Crystal record: NaBa4Bi3O (I4/mcm)

The starting structure is that of KBa4Sb3O (I4/mcm), with K replaced by Na and Sb replaced by Bi.

VASP relaxed the cell in PBEsol, with PBE PAW potentials (O, Na_pv, Ba_sv, Bi_d), a 520 eV cutoff, Gaussian smearing of 0.02 eV. That geometry also served for the hybrid HSE06@PBE (GPAW). A copy was also relaxed with the machine-learned potential MACE-MPA-0.

Computing times, on virtual CPUs of a shared server
Method | k-points | One run
PBEsol (VASP) | 3×3×3 | not given
HSE06@PBE (GPAW) | 2×2×2 | 6.8 min on 8 CPUs
MACE-MPA-0 | n/a | under 1 s on 1 CPU
One run is the wall time to compute the 18-atom cell from scratch, at fixed geometry with those k-points, plus any analysis of its bands, orbitals and charges, which differs between methods.

The HSE06@PBE k-mesh misses a band edge, which was reached by a step of 0.52 eV along the PBEsol bands. Spin-orbit coupling is left out of the properties listed below, though the crystal holds Bi.

Band gap (eV): PBEsol gives 0.31, HSE06@PBE gives 0.87
Formation energy (eV/atom): PBEsol gives −1.252, MACE-MPA-0 gives −1.253
Volume per atom (Å³): PBEsol gives 35.72, MACE-MPA-0 gives 36.95
Bulk modulus (GPa): MACE-MPA-0 gives 24

In PBEsol the gap is indirect; the valence edge is mainly Bi p.

At 0 K, MACE-MPA-0 finds no imaginary vibration at the zone centre.

The crystal is tetragonal (I4/mcm). Its primitive cell in extended XYZ format, in Å:
18
Lattice="8.4757 0 6.1584 8.4757 0 -6.1584 -8.4757 6.1584 0" pbc="T T T"
O 4.238 3.079 -3.079
O 4.238 3.079 3.079
Na 8.476 0 0
Na 0 0 0
Ba 11.09 3.079 -1.119
Ba 2.614 3.079 1.119
Ba 11.09 1.119 3.079
Ba -2.614 3.079 1.119
Ba 5.861 1.119 3.079
Ba -2.614 5.039 -3.079
Ba 2.614 5.039 -3.079
Ba 5.861 3.079 -1.119
Bi 8.476 3.079 1.539
Bi 4.238 0 0
Bi 8.476 1.539 -3.079
Bi 0 4.619 3.079
Bi 0 3.079 -1.539
Bi 12.714 0 0